Relaxed structures: Si2N2O

One point defect at a time was put into Si2N2O: N vacancy; Si interstitial. The perfect cell has 30 atoms. Its lattice was held, and the atoms relaxed.

A neutral Si interstitial in Si2N2O (Cmc21), 30-atom cell, relaxed in PBEsol (VASP):
31
Lattice="5.2497 0 4.8677 -2.3467 4.696 4.8677 -2.9031 -4.696 4.8677" pbc="T T T"
O -0.637 -0.894 1.334
Si 1.78 -0.162 3.494
O 0.623 0.981 3.471
Si -0.91 1.541 3.486
N -1.105 3.105 4.209
N 1.282 -1.581 4.332
N -1.97 0.42 4.276
N 3.2 0.421 4.269
Si -1.537 3.17 5.872
Si 0.88 -1.509 5.994
Si -1.795 0.149 5.963
Si 3.387 0.16 5.963
O -0.596 -0.896 6.296
Si 0.789 2.144 6.541
N 0.97 -3.062 6.735
N -3.209 -0.461 6.706
N 3.827 1.641 6.713
N -1.436 1.66 6.712
N -0.238 4.082 6.67
N 1.993 -0.446 6.8
Si 1.432 -3.196 8.396
Si -3.435 -0.099 8.37
Si -0.663 1.597 8.396
Si 1.78 -0.16 8.503
N -1.986 0.491 9.094
N 1.336 -1.683 9.184
O 0.552 0.712 9.177
Si -1.756 0.194 10.75
Si 0.907 -1.512 10.829
O -0.581 -0.883 11.207
O 0.612 0.979 13.477
